Relaxed structures: Mg2SnSiP4

Films of Mg2SnSiP4 with (100) faces were cut to different thicknesses. Each has the bulk's composition, and bare surfaces. The in-plane lattice was held at the bulk's, and all atoms relaxed.

Mg2SnSiP4 (I-4), relaxed in HSE06:
{"group": "I-4", "cell": {"a": 5.796, "c": 10.869}, "sites": [["Mg", "2a", 0, 0, 0], ["Mg", "2c", 0, 0.5, 0.25], ["P", "8g", 0.2264, 0.729, 0.6338], ["Si", "2d", 0, 0.5, 0.75], ["Sn", "2b", 0, 0, 0.5]]}

Mg2SnSiP4 (I-4), relaxed in r2SCAN+rVV10:
{"group": "I-4", "cell": {"a": 5.79, "c": 10.845}, "sites": [["Mg", "2a", 0, 0, 0], ["Mg", "2c", 0, 0.5, 0.25], ["P", "8g", 0.2273, 0.7287, 0.6339], ["Si", "2d", 0, 0.5, 0.75], ["Sn", "2b", 0, 0, 0.5]]}

The (100) surface of Mg2SnSiP4 (I-4), 5.8 Å film, relaxed in HSE06:
16
Lattice="5.7957 0 0 0 10.8689 0 0 0 18.552" pbc="T T F"
P 2.046 3.273 6.518
P 3.86 1.859 6.693
Mg 2.901 5.312 7.653
Sn 2.307 10.728 7.666
Si 0.114 2.795 7.851
P 4.92 4.527 8.864
Mg 3.235 2.622 9.082
P 1.835 6.925 9.16
P 1.063 1.49 9.392
Mg 5.458 8.056 9.47
P 3.773 9.962 9.688
Si 2.784 8.229 10.701
Sn 0.591 5.293 10.885
Mg 5.792 10.747 10.899
P 4.834 7.294 11.859
P 0.851 8.707 12.034

The (100) surface of Mg2SnSiP4 (I-4), 5.8 Å film, relaxed in PBEsol:
16
Lattice="5.7985 0 0 0 10.8165 0 0 0 18.552" pbc="T T F"
P 2.047 3.324 6.391
P 3.876 2.004 6.72
Sn 2.253 0.004 7.526
Si 0.198 2.938 7.837
Mg 2.727 5.093 7.984
P 4.909 4.531 9.053
P 1.746 7.033 9.157
Mg 5.01 7.522 9.212
Mg 3.688 2.114 9.34
P 1.153 1.625 9.395
P 3.789 9.94 9.499
Mg 0.172 10.501 10.568
Si 2.702 8.346 10.715
Sn 0.646 5.412 11.026
P 4.822 7.413 11.832
P 0.852 8.732 12.161

The (100) surface of Mg2SnSiP4 (I-4), 5.8 Å film, relaxed in r2SCAN:
16
Lattice="5.8002 0 0 0 10.8871 0 0 0 18.552" pbc="T T F"
P 2.036 3.341 6.432
P 3.866 1.978 6.694
Sn 2.288 10.825 7.538
Mg 2.823 5.216 7.845
Si 0.184 2.912 7.858
P 4.903 4.527 9.021
Mg 3.521 2.311 9.242
P 1.778 6.996 9.181
Mg 5.18 7.754 9.31
P 1.122 1.553 9.371
P 3.797 9.97 9.531
Si 2.716 8.355 10.694
Mg 0.077 10.659 10.707
Sn 0.612 5.382 11.014
P 4.835 7.421 11.858
P 0.864 8.784 12.12

The (100) surface of Mg2SnSiP4 (I-4), 5.8 Å film, relaxed in r2SCAN+rVV10:
16
Lattice="5.7901 0 0 0 10.8434 0 0 0 18.552" pbc="T T F"
P 2.039 3.25 6.528
P 3.842 1.826 6.698
Mg 2.907 5.314 7.613
Sn 2.276 10.693 7.702
Si 0.106 2.781 7.868
P 4.911 4.533 8.848
Mg 3.222 2.633 9.08
P 1.839 6.922 9.121
P 1.056 1.5 9.431
Mg 5.463 8.055 9.472
P 3.774 9.954 9.704
Si 2.789 8.203 10.684
Sn 0.619 5.272 10.85
Mg 5.778 10.736 10.939
P 4.843 7.247 11.854
P 0.856 8.672 12.024

The (100) surface of Mg2SnSiP4 (I-4), 8.7 Å film, relaxed in HSE06:
24
Lattice="5.7957 0 0 0 10.8689 0 0 0 21.4511" pbc="T T F"
P 1.843 3.217 6.42
P 3.739 1.926 6.542
Sn 2.523 10.797 7.704
Si 0.016 2.651 7.881
Mg 2.615 4.997 7.967
Mg 0.444 8.828 8.186
P 4.586 4.111 9.129
P 1.23 1.409 9.289
P 1.618 6.92 9.333
P 4.114 9.459 9.328
Mg 2.898 2.712 10.726
Sn 0 5.586 10.726
Si 2.898 8.159 10.726
Mg 0 10.774 10.726
P 4.178 6.92 12.118
P 1.682 9.459 12.123
P 4.565 1.409 12.162
P 1.209 4.111 12.322
Mg 5.352 8.828 13.266
Mg 3.181 4.997 13.484
Si 5.78 2.651 13.57
Sn 3.273 10.797 13.747
P 2.057 1.926 14.91
P 3.953 3.217 15.031

The (100) surface of Mg2SnSiP4 (I-4), 8.7 Å film, relaxed in PBEsol:
24
Lattice="5.7985 0 0 0 10.8165 0 0 0 21.4511" pbc="T T F"
P 1.871 3.2 6.397
P 3.757 1.947 6.517
Sn 2.553 10.731 7.654
Si 0.033 2.645 7.867
Mg 2.615 4.961 7.984
Mg 0.452 8.82 8.216
P 4.586 4.061 9.143
P 1.246 1.376 9.255
P 1.624 6.892 9.324
P 4.11 9.43 9.334
Mg 2.899 2.665 10.726
Sn 0 5.561 10.726
Si 2.899 8.121 10.726
Mg 0 10.732 10.726
P 4.175 6.892 12.128
P 1.689 9.43 12.117
P 4.553 1.376 12.196
P 1.212 4.061 12.308
Mg 5.346 8.82 13.235
Mg 3.184 4.961 13.467
Si 5.765 2.645 13.584
Sn 3.246 10.731 13.797
P 2.041 1.947 14.934
P 3.927 3.2 15.054

The (100) surface of Mg2SnSiP4 (I-4), 8.7 Å film, relaxed in r2SCAN:
24
Lattice="5.8002 0 0 0 10.8871 0 0 0 21.4511" pbc="T T F"
P 1.855 3.234 6.408
P 3.739 1.944 6.515
Sn 2.529 10.803 7.671
Si 0.031 2.661 7.879
Mg 2.628 5.012 7.964
Mg 0.442 8.842 8.192
P 4.589 4.106 9.134
P 1.24 1.396 9.273
P 1.625 6.933 9.326
P 4.12 9.479 9.329
Mg 2.9 2.697 10.726
Sn 0 5.595 10.726
Si 2.9 8.176 10.726
Mg 0 10.802 10.726
P 4.176 6.933 12.125
P 1.68 9.479 12.122
P 4.56 1.396 12.178
P 1.211 4.106 12.317
Mg 5.358 8.842 13.26
Mg 3.172 5.012 13.487
Si 5.77 2.661 13.572
Sn 3.271 10.803 13.78
P 2.061 1.944 14.936
P 3.945 3.234 15.043

The (100) surface of Mg2SnSiP4 (I-4), 8.7 Å film, relaxed in r2SCAN+rVV10:
24
Lattice="5.7901 0 0 0 10.8434 0 0 0 21.4511" pbc="T T F"
P 1.85 3.215 6.409
P 3.74 1.931 6.522
Sn 2.524 10.76 7.679
Si 0.03 2.648 7.884
Mg 2.621 4.997 7.958
Mg 0.437 8.805 8.174
P 4.578 4.095 9.133
P 1.24 1.393 9.284
P 1.62 6.907 9.326
P 4.113 9.439 9.326
Mg 2.895 2.699 10.726
Sn 0 5.575 10.726
Si 2.895 8.142 10.726
Mg 0 10.749 10.726
P 4.171 6.907 12.125
P 1.677 9.439 12.125
P 4.55 1.393 12.167
P 1.212 4.095 12.318
Mg 5.353 8.805 13.277
Mg 3.17 4.997 13.493
Si 5.76 2.648 13.567
Sn 3.266 10.76 13.772
P 2.05 1.931 14.929
P 3.94 3.215 15.042

The (100) surface of Mg2SnSiP4 (I-4), 11.6 Å film, relaxed in HSE06:
32
Lattice="5.7957 0 0 0 10.8689 0 0 0 24.3502" pbc="T T F"
P 1.813 3.214 6.479
P 3.707 1.921 6.56
Sn 2.501 10.763 7.636
Si 5.785 2.599 7.903
Mg 2.645 5.035 7.948
Mg 0.454 8.881 8.365
P 4.596 4.091 9.121
P 1.131 1.269 9.294
P 1.663 6.903 9.365
P 4.085 9.59 9.357
Mg 2.859 2.664 10.556
Sn 0.05 5.503 10.747
Si 2.97 8.197 10.703
Mg 5.641 10.824 10.933
P 4.328 7.005 12.025
P 1.568 9.361 12.09
P 4.365 1.57 12.326
P 1.33 3.927 12.26
Mg 3.053 5.39 13.417
Sn 2.848 0.069 13.603
Si 5.724 2.763 13.647
Mg 0.039 8.099 13.794
P 1.235 1.468 14.985
P 4.608 4.155 14.993
P 1.767 6.703 15.057
P 4.097 9.526 15.229
Mg 2.444 3.447 15.986
Si 2.909 8.033 16.447
Mg 0.253 10.469 16.403
Sn 0.397 5.329 16.714
P 4.986 7.355 17.79
P 1.085 8.649 17.871

The (100) surface of Mg2SnSiP4 (I-4), 11.6 Å film, relaxed in PBEsol:
32
Lattice="5.7985 0 0 0 10.8165 0 0 0 24.3502" pbc="T T F"
P 1.858 3.211 6.548
P 3.772 1.99 6.564
Sn 2.64 10.636 7.437
Si 0.005 2.545 7.922
Mg 2.692 5.055 7.987
Mg 0.513 9.071 8.665
P 1.11 1.026 9.175
P 4.606 4.012 9.16
P 1.659 6.91 9.366
P 4.026 9.652 9.448
Mg 2.821 2.505 10.422
Si 2.956 8.18 10.73
Sn 0.061 5.473 10.754
Mg 5.631 10.798 11.063
P 4.38 7.039 12.029
P 1.382 3.837 12.184
P 1.517 9.245 12.166
P 4.318 1.631 12.321
Mg 3.067 5.39 13.288
Sn 2.838 0.065 13.596
Si 5.742 2.772 13.62
Mg 0.078 7.914 13.929
P 4.671 4.244 14.902
P 1.24 1.502 14.984
P 1.789 6.435 15.175
P 4.091 9.42 15.191
Mg 2.386 3.663 15.685
Si 2.894 7.953 16.429
Mg 0.207 10.463 16.363
Sn 0.26 5.227 16.913
P 4.926 7.398 17.786
P 1.041 8.619 17.803

The (100) surface of Mg2SnSiP4 (I-4), 11.6 Å film, relaxed in r2SCAN:
32
Lattice="5.8002 0 0 0 10.8871 0 0 0 24.3502" pbc="T T F"
P 3.713 1.94 6.533
P 1.827 3.231 6.473
Sn 2.516 10.769 7.595
Si 0.005 2.604 7.901
Mg 2.662 5.053 7.945
Mg 0.461 8.915 8.384
P 4.601 4.085 9.122
P 1.141 1.245 9.274
P 1.664 6.917 9.357
P 4.085 9.607 9.357
Mg 2.857 2.655 10.554
Sn 0.048 5.511 10.746
Si 2.968 8.213 10.702
Mg 5.644 10.846 10.931
P 4.327 7.02 12.027
P 1.561 9.374 12.092
P 4.373 1.576 12.323
P 1.34 3.93 12.258
Mg 3.056 5.402 13.419
Sn 2.852 0.067 13.604
Si 5.732 2.769 13.648
Mg 0.043 8.099 13.796
P 1.236 1.473 14.993
P 4.615 4.163 14.993
P 1.76 6.689 15.076
P 4.099 9.528 15.228
Mg 2.439 3.471 15.967
Si 2.895 8.048 16.449
Mg 0.238 10.497 16.405
Sn 0.384 5.325 16.755
P 4.988 7.383 17.817
P 1.074 8.675 17.877

The (100) surface of Mg2SnSiP4 (I-4), 11.6 Å film, relaxed in r2SCAN+rVV10:
32
Lattice="5.7901 0 0 0 10.8434 0 0 0 24.3502" pbc="T T F"
P 3.715 1.933 6.54
P 1.822 3.216 6.479
Sn 2.516 10.722 7.591
Si 0.004 2.59 7.908
Mg 2.658 5.043 7.941
Mg 0.456 8.888 8.385
P 4.59 4.072 9.125
P 1.137 1.226 9.276
P 1.657 6.89 9.361
P 4.073 9.574 9.364
Mg 2.852 2.64 10.542
Si 2.959 8.18 10.706
Sn 0.047 5.49 10.752
Mg 5.632 10.797 10.942
P 4.321 6.999 12.032
P 1.553 9.33 12.101
P 1.342 3.908 12.249
P 4.364 1.577 12.318
Mg 3.053 5.375 13.408
Sn 2.848 0.068 13.598
Si 5.726 2.759 13.644
Mg 0.043 8.062 13.808
P 1.238 1.468 14.989
P 4.612 4.153 14.986
P 1.759 6.648 15.074
P 4.095 9.494 15.225
Mg 2.439 3.466 15.965
Si 2.891 8.012 16.442
Mg 0.237 10.464 16.409
Sn 0.379 5.3 16.759
P 4.97 7.354 17.81
P 1.073 8.638 17.872

The (100) surface of Mg2SnSiP4 (I-4), 14.5 Å film, relaxed in HSE06:
40
Lattice="5.7957 0 0 0 10.8689 0 0 0 27.2493" pbc="T T F"
P 1.817 3.181 6.447
P 3.712 1.887 6.559
Sn 2.491 10.781 7.701
Si 0.005 2.594 7.898
Mg 2.613 4.986 7.954
Mg 0.454 8.843 8.272
P 4.593 4.079 9.107
P 1.173 1.341 9.338
P 1.637 6.892 9.335
P 4.117 9.549 9.333
Mg 2.905 2.701 10.65
Sn 0.017 5.511 10.726
Si 2.972 8.164 10.669
Mg 5.67 10.823 10.887
P 4.242 6.931 12.033
P 1.614 9.371 12.039
P 1.335 4.031 12.271
P 4.434 1.522 12.354
Sn 2.898 0.006 13.625
Si 0 2.795 13.625
Mg 2.898 5.473 13.625
Mg 0 8.166 13.625
P 1.361 1.522 14.895
P 4.461 4.031 14.978
P 1.553 6.931 15.216
P 4.181 9.371 15.21
Mg 0.125 10.823 16.362
Sn 5.779 5.511 16.523
Mg 2.891 2.701 16.6
Si 2.824 8.164 16.58
P 4.623 1.341 17.911
P 4.159 6.892 17.914
P 1.679 9.549 17.916
P 1.203 4.079 18.142
Mg 5.342 8.843 18.977
Mg 3.183 4.986 19.296
Si 5.791 2.594 19.352
Sn 3.305 10.781 19.549
P 2.084 1.887 20.69
P 3.979 3.181 20.803

The (100) surface of Mg2SnSiP4 (I-4), 14.5 Å film, relaxed in PBEsol:
40
Lattice="5.7985 0 0 0 10.8165 0 0 0 27.2493" pbc="T T F"
P 3.801 1.968 6.522
P 1.887 3.194 6.47
Sn 2.663 10.66 7.482
Si 0.042 2.56 7.88
Mg 2.673 5.009 7.975
Mg 0.549 9.044 8.542
P 4.603 3.984 9.139
P 1.179 1.116 9.184
P 1.63 6.894 9.327
P 4.091 9.573 9.413
Mg 2.846 2.563 10.564
Sn 0.014 5.483 10.719
Si 2.971 8.117 10.688
Mg 5.664 0.006 10.966
P 1.595 9.314 12.048
P 4.236 6.88 12.058
P 1.35 3.97 12.223
P 4.404 1.568 12.367
Si 0 2.812 13.625
Mg 2.899 5.384 13.625
Mg 0 8.107 13.625
Sn 2.899 10.814 13.625
P 1.395 1.568 14.883
P 4.449 3.97 15.026
P 1.562 6.88 15.192
P 4.203 9.314 15.201
Mg 0.135 0.006 16.283
Sn 5.784 5.483 16.53
Si 2.827 8.117 16.561
Mg 2.953 2.563 16.685
P 1.707 9.573 17.836
P 4.168 6.894 17.922
P 4.62 1.116 18.065
P 1.196 3.984 18.11
Mg 5.25 9.044 18.708
Mg 3.125 5.009 19.274
Si 5.756 2.56 19.369
Sn 3.135 10.66 19.768
P 1.997 1.968 20.727
P 3.911 3.194 20.779

The (100) surface of Mg2SnSiP4 (I-4), 14.5 Å film, relaxed in r2SCAN:
40
Lattice="5.8002 0 0 0 10.8871 0 0 0 27.2493" pbc="T T F"
P 1.826 3.196 6.434
P 3.71 1.9 6.532
Sn 2.494 10.788 7.669
Si 0.02 2.602 7.895
Mg 2.625 5.001 7.946
Mg 0.454 8.858 8.276
P 4.596 4.077 9.105
P 1.184 1.332 9.325
P 1.641 6.903 9.327
P 4.119 9.564 9.329
Mg 2.905 2.7 10.651
Sn 0.013 5.521 10.725
Si 2.972 8.179 10.667
Mg 5.674 10.846 10.879
P 4.241 6.947 12.037
P 1.608 9.387 12.035
P 1.338 4.035 12.27
P 4.44 1.525 12.35
Sn 2.9 0.004 13.625
Si 0 2.8 13.625
Mg 2.9 5.48 13.625
Mg 0 8.18 13.625
P 1.36 1.525 14.899
P 4.462 4.035 14.979
P 1.559 6.947 15.213
P 4.192 9.387 15.215
Mg 0.126 10.846 16.37
Sn 5.787 5.521 16.525
Mg 2.895 2.7 16.599
Si 2.828 8.179 16.583
P 4.616 1.332 17.924
P 4.16 6.903 17.922
P 1.681 9.564 17.921
P 1.204 4.077 18.144
Mg 5.346 8.858 18.974
Mg 3.175 5.001 19.303
Si 5.78 2.602 19.354
Sn 3.306 10.788 19.581
P 2.09 1.9 20.718
P 3.974 3.196 20.816

The (100) surface of Mg2SnSiP4 (I-4), 14.5 Å film, relaxed in r2SCAN+rVV10:
40
Lattice="5.7901 0 0 0 10.8434 0 0 0 27.2493" pbc="T T F"
P 1.821 3.178 6.437
P 3.712 1.889 6.541
Sn 2.49 10.744 7.676
Si 0.019 2.589 7.902
Mg 2.617 4.985 7.945
Mg 0.448 8.821 8.267
P 4.586 4.066 9.109
P 1.183 1.325 9.336
P 1.634 6.875 9.333
P 4.111 9.527 9.331
Mg 2.903 2.692 10.65
Sn 0.013 5.499 10.731
Si 2.965 8.147 10.669
Mg 5.662 10.798 10.885
P 4.233 6.92 12.041
P 1.604 9.349 12.038
P 4.432 1.521 12.349
P 1.339 4.018 12.272
Sn 2.895 0.006 13.625
Si 0 2.79 13.625
Mg 2.895 5.46 13.625
Mg 0 8.148 13.625
P 1.358 1.521 14.9
P 4.451 4.018 14.978
P 1.557 6.92 15.208
P 4.186 9.349 15.211
Mg 0.128 10.798 16.364
Sn 5.777 5.499 16.518
Mg 2.887 2.692 16.599
Si 2.825 8.147 16.58
P 4.607 1.325 17.913
P 4.156 6.875 17.917
P 1.679 9.527 17.918
P 1.204 4.066 18.141
Mg 5.342 8.821 18.982
Si 5.772 2.589 19.347
Mg 3.173 4.985 19.304
Sn 3.301 10.744 19.573
P 2.079 1.889 20.709
P 3.969 3.178 20.813
